Relaxed structures: In2AlP2As

Biaxial strain was applied to In2AlP2As in the (0001) plane. Positive strain is tensile. Indices refer to the conventional cell of the ordered crystal (P3m1). The atoms and the rest of the lattice relaxed, so that the only stress is the imposed one.

In2AlP2As (P3m1), relaxed in TM (VASP):
{"group": "P3m1", "cell": {"a": 4.104, "c": 10.047}, "sites": [["Al", "1b", "1/3", "2/3", 0.3281], ["As", "1c", "2/3", "1/3", 0.4031], ["In", "1a", 0, 0, 0.0056], ["In", "1c", "2/3", "1/3", 0.6655], ["P", "1a", 0, 0, 0.7535], ["P", "1b", "1/3", "2/3", 0.0943]]}

In2AlP2As (P3m1), -1.5% biaxial strain in the (0001) plane, relaxed in r2SCAN (VASP):
{"group": "P3m1", "cell": {"a": 4.06, "c": 10.169}, "sites": [["Al", "1b", "1/3", "2/3", 0.327], ["As", "1c", "2/3", "1/3", 0.4044], ["In", "1a", 0, 0, 0.0046], ["In", "1c", "2/3", "1/3", 0.664], ["P", "1a", 0, 0, 0.7547], ["P", "1b", "1/3", "2/3", 0.0954]]}

In2AlP2As (P3m1), -1.5% biaxial strain in the (0001) plane, relaxed in PBEsol (VASP):
{"group": "P3m1", "cell": {"a": 4.051, "c": 10.142}, "sites": [["Al", "1b", "1/3", "2/3", 0.3269], ["As", "1c", "2/3", "1/3", 0.405], ["In", "1a", 0, 0, 0.0043], ["In", "1c", "2/3", "1/3", 0.6644], ["P", "1a", 0, 0, 0.7547], ["P", "1b", "1/3", "2/3", 0.0946]]}

In2AlP2As (P3m1), -1.5% biaxial strain in the (0001) plane, relaxed in TM (VASP):
{"group": "P3m1", "cell": {"a": 4.042, "c": 10.148}, "sites": [["Al", "1b", "1/3", "2/3", 0.3271], ["As", "1c", "2/3", "1/3", 0.4042], ["In", "1a", 0, 0, 0.0046], ["In", "1c", "2/3", "1/3", 0.663], ["P", "1a", 0, 0, 0.755], ["P", "1b", "1/3", "2/3", 0.0961]]}

In2AlP2As (P3m1), -3% biaxial strain in the (0001) plane, relaxed in r2SCAN (VASP):
{"group": "P3m1", "cell": {"a": 3.998, "c": 10.258}, "sites": [["Al", "1b", "1/3", "2/3", 0.3261], ["As", "1c", "2/3", "1/3", 0.4057], ["In", "1a", 0, 0, 0.0031], ["In", "1c", "2/3", "1/3", 0.6623], ["P", "1a", 0, 0, 0.756], ["P", "1b", "1/3", "2/3", 0.0968]]}

In2AlP2As (P3m1), -3% biaxial strain in the (0001) plane, relaxed in PBEsol (VASP):
{"group": "P3m1", "cell": {"a": 3.989, "c": 10.237}, "sites": [["Al", "1b", "1/3", "2/3", 0.3259], ["As", "1c", "2/3", "1/3", 0.4065], ["In", "1a", 0, 0, 0.0027], ["In", "1c", "2/3", "1/3", 0.6627], ["P", "1a", 0, 0, 0.7561], ["P", "1b", "1/3", "2/3", 0.0961]]}

In2AlP2As (P3m1), -3% biaxial strain in the (0001) plane, relaxed in TM (VASP):
{"group": "P3m1", "cell": {"a": 3.981, "c": 10.245}, "sites": [["Al", "1b", "1/3", "2/3", 0.3259], ["As", "1c", "2/3", "1/3", 0.4056], ["In", "1a", 0, 0, 0.003], ["In", "1c", "2/3", "1/3", 0.6615], ["P", "1a", 0, 0, 0.7565], ["P", "1b", "1/3", "2/3", 0.0976]]}

In2AlP2As (P3m1), -4.5% biaxial strain in the (0001) plane, relaxed in r2SCAN (VASP):
{"group": "P3m1", "cell": {"a": 3.937, "c": 10.349}, "sites": [["Al", "1b", "1/3", "2/3", 0.3251], ["As", "1c", "2/3", "1/3", 0.4071], ["In", "1a", 0, 0, 0.0015], ["In", "1c", "2/3", "1/3", 0.6606], ["P", "1a", 0, 0, 0.7573], ["P", "1b", "1/3", "2/3", 0.0983]]}

In2AlP2As (P3m1), -4.5% biaxial strain in the (0001) plane, relaxed in PBEsol (VASP):
{"group": "P3m1", "cell": {"a": 3.927, "c": 10.336}, "sites": [["Al", "1b", "1/3", "2/3", 0.3249], ["As", "1c", "2/3", "1/3", 0.408], ["In", "1a", 0, 0, 0.001], ["In", "1c", "2/3", "1/3", 0.661], ["P", "1a", 0, 0, 0.7575], ["P", "1b", "1/3", "2/3", 0.0977]]}

In2AlP2As (P3m1), -4.5% biaxial strain in the (0001) plane, relaxed in TM (VASP):
{"group": "P3m1", "cell": {"a": 3.919, "c": 10.352}, "sites": [["Al", "1b", "1/3", "2/3", 0.3248], ["As", "1c", "2/3", "1/3", 0.4073], ["In", "1a", 0, 0, 0.001], ["In", "1c", "2/3", "1/3", 0.6597], ["P", "1a", 0, 0, 0.758], ["P", "1b", "1/3", "2/3", 0.0992]]}

In2AlP2As (P3m1), -4.5% biaxial strain in the (0001) plane, other dimensions held, relaxed in r2SCAN (VASP):
{"group": "P3m1", "cell": {"a": 3.937, "c": 10.085}, "sites": [["Al", "1b", "1/3", "2/3", 0.3266], ["As", "1c", "2/3", "1/3", 0.4057], ["In", "1a", 0, 0, 0.0027], ["In", "1c", "2/3", "1/3", 0.6616], ["P", "1a", 0, 0, 0.7561], ["P", "1b", "1/3", "2/3", 0.0973]]}

In2AlP2As (P3m1), -4.5% biaxial strain in the (0001) plane, other dimensions held, relaxed in PBEsol (VASP):
{"group": "P3m1", "cell": {"a": 3.927, "c": 10.052}, "sites": [["Al", "1b", "1/3", "2/3", 0.3265], ["As", "1c", "2/3", "1/3", 0.4064], ["In", "1a", 0, 0, 0.0024], ["In", "1c", "2/3", "1/3", 0.6621], ["P", "1a", 0, 0, 0.7561], ["P", "1b", "1/3", "2/3", 0.0965]]}

In2AlP2As (P3m1), -4.5% biaxial strain in the (0001) plane, other dimensions held, relaxed in TM (VASP):
{"group": "P3m1", "cell": {"a": 3.919, "c": 10.047}, "sites": [["Al", "1b", "1/3", "2/3", 0.3267], ["As", "1c", "2/3", "1/3", 0.4055], ["In", "1a", 0, 0, 0.0026], ["In", "1c", "2/3", "1/3", 0.6608], ["P", "1a", 0, 0, 0.7564], ["P", "1b", "1/3", "2/3", 0.098]]}
